Relaxed structures: Be2W

One point defect at a time was put into Be2W: W-on-Be antisite (site 2 of 2); W vacancy; H interstitial. The perfect cell has 36 atoms. Its lattice was held, and the atoms relaxed.

Be2W (P63/mmc), relaxed in r2SCAN:
{"group": "P6_3/mmc", "cell": {"a": 4.441, "c": 7.304}, "sites": [["Be", "2a", 0, 0, 0], ["Be", "6h", 0.1702, 0.3403, 0.75], ["W", "4f", "1/3", "2/3", 0.0628]]}

Be2W (P63/mmc), relaxed in PBEsol:
{"group": "P6_3/mmc", "cell": {"a": 4.424, "c": 7.276}, "sites": [["Be", "2a", 0, 0, 0], ["Be", "6h", 0.1701, 0.3402, 0.75], ["W", "4f", "1/3", "2/3", 0.063]]}

A neutral W-on-Be antisite (site 2 of 2) in Be2W (P63/mmc), 36-atom cell, relaxed in r2SCAN:
{"group": "Amm2", "cell": {"a": 7.304, "b": 13.322, "c": 7.691}, "sites": [["Be", "2a", 0, 0, 0.1627], ["Be", "4c", 0.2353, 0, 0.3218], ["Be", "4d", 0, 0.083, 0.921], ["Be", "4d", 0, 0.0867, 0.4205], ["Be", "4d", 0, 0.1665, 0.6653], ["Be", "4d", 0, 0.2482, 0.4198], ["Be", "4e", 0.5, 0.0838, 0.7628], ["Be", "4e", 0.5, 0.0876, 0.2326], ["Be", "4e", 0.5, 0.1681, 0.002], ["Be", "4e", 0.5, 0.2488, 0.2483], ["Be", "8f", 0.2472, 0.1673, 0.8339], ["W", "2b", 0.5, 0, 0.4959], ["W", "4c", 0.1847, 0, 0.673], ["W", "4c", 0.3108, 0, 0.9997], ["W", "8f", 0.1852, 0.1672, 0.1677], ["W", "8f", 0.3115, 0.1675, 0.5003]]}

A neutral W-on-Be antisite (site 2 of 2) in Be2W (P63/mmc), 36-atom cell, relaxed in PBEsol:
{"group": "Amm2", "cell": {"a": 7.276, "b": 13.272, "c": 7.663}, "sites": [["Be", "2a", 0, 0, 0.1627], ["Be", "4c", 0.2355, 0, 0.3216], ["Be", "4d", 0, 0.083, 0.9211], ["Be", "4d", 0, 0.0866, 0.4203], ["Be", "4d", 0, 0.1664, 0.6653], ["Be", "4d", 0, 0.2482, 0.4198], ["Be", "4e", 0.5, 0.0839, 0.763], ["Be", "4e", 0.5, 0.0875, 0.2324], ["Be", "4e", 0.5, 0.1681, 0.0019], ["Be", "4e", 0.5, 0.2488, 0.2484], ["Be", "8f", 0.2472, 0.1674, 0.8341], ["W", "2b", 0.5, 0, 0.496], ["W", "4c", 0.1845, 0, 0.673], ["W", "4c", 0.3107, 0, 0.9996], ["W", "8f", 0.1851, 0.1673, 0.1677], ["W", "8f", 0.3114, 0.1676, 0.5004]]}

A neutral W vacancy in Be2W (P63/mmc), 36-atom cell, relaxed in r2SCAN:
{"group": "P31m", "cell": {"a": 7.691, "c": 7.304}, "sites": [["Be", "3c", 0, 0.1635, 0.7405], ["Be", "3c", 0, 0.3351, 0.4973], ["Be", "3c", 0, 0.346, 0.9997], ["Be", "3c", 0, 0.5064, 0.2515], ["Be", "6d", 0.1671, 0.5057, 0.7522], ["Be", "6d", 0.1678, 0.8273, 0.2525], ["W", "1a", 0, 0, 0.4232], ["W", "2b", "1/3", "2/3", 0.0636], ["W", "2b", "1/3", "2/3", 0.4399], ["W", "3c", 0, 0.6695, 0.5634], ["W", "3c", 0, 0.6791, 0.9403]]}

A neutral W vacancy in Be2W (P63/mmc), 36-atom cell, relaxed in PBEsol:
{"group": "P31m", "cell": {"a": 7.663, "c": 7.276}, "sites": [["Be", "3c", 0, 0.1634, 0.7403], ["Be", "3c", 0, 0.3351, 0.4972], ["Be", "3c", 0, 0.346, 0.9998], ["Be", "3c", 0, 0.5063, 0.2515], ["Be", "6d", 0.1669, 0.5056, 0.7524], ["Be", "6d", 0.1679, 0.8273, 0.2525], ["W", "1a", 0, 0, 0.4227], ["W", "2b", "1/3", "2/3", 0.0637], ["W", "2b", "1/3", "2/3", 0.4399], ["W", "3c", 0, 0.6696, 0.5635], ["W", "3c", 0, 0.679, 0.9403]]}

A neutral H interstitial in Be2W (P63/mmc), 36-atom cell, relaxed in r2SCAN:
{"group": "Amm2", "cell": {"a": 7.304, "b": 13.322, "c": 7.691}, "sites": [["Be", "2a", 0, 0, 0.4946], ["Be", "2b", 0.5, 0, 0.8373], ["Be", "4c", 0.2465, 0, 0.6665], ["Be", "4d", 0, 0.0817, 0.25], ["Be", "4d", 0, 0.0853, 0.7506], ["Be", "4d", 0, 0.1666, 0.9948], ["Be", "4d", 0, 0.2481, 0.7504], ["Be", "4e", 0.5, 0.0816, 0.0803], ["Be", "4e", 0.5, 0.0922, 0.5875], ["Be", "4e", 0.5, 0.1682, 0.3348], ["Be", "4e", 0.5, 0.25, 0.0793], ["Be", "8f", 0.2492, 0.167, 0.1651], ["H", "2b", 0.5, 0, 0.4777], ["W", "4c", 0.1869, 0, 0.9988], ["W", "4c", 0.3091, 0, 0.3297], ["W", "8f", 0.1863, 0.167, 0.4986], ["W", "8f", 0.3124, 0.1666, 0.8321]]}

A neutral H interstitial in Be2W (P63/mmc), 36-atom cell, relaxed in PBEsol:
{"group": "Amm2", "cell": {"a": 7.276, "b": 13.272, "c": 7.663}, "sites": [["Be", "2a", 0, 0, 0.4946], ["Be", "2b", 0.5, 0, 0.8371], ["Be", "4c", 0.2468, 0, 0.6662], ["Be", "4d", 0, 0.0817, 0.2499], ["Be", "4d", 0, 0.0852, 0.7504], ["Be", "4d", 0, 0.1666, 0.9949], ["Be", "4d", 0, 0.2482, 0.7503], ["Be", "4e", 0.5, 0.0817, 0.0803], ["Be", "4e", 0.5, 0.0925, 0.5879], ["Be", "4e", 0.5, 0.1681, 0.3348], ["Be", "4e", 0.5, 0.2498, 0.0794], ["Be", "8f", 0.2492, 0.167, 0.1651], ["H", "2b", 0.5, 0, 0.478], ["W", "4c", 0.187, 0, 0.9987], ["W", "4c", 0.3089, 0, 0.3294], ["W", "8f", 0.1863, 0.167, 0.4986], ["W", "8f", 0.3124, 0.1666, 0.8322]]}
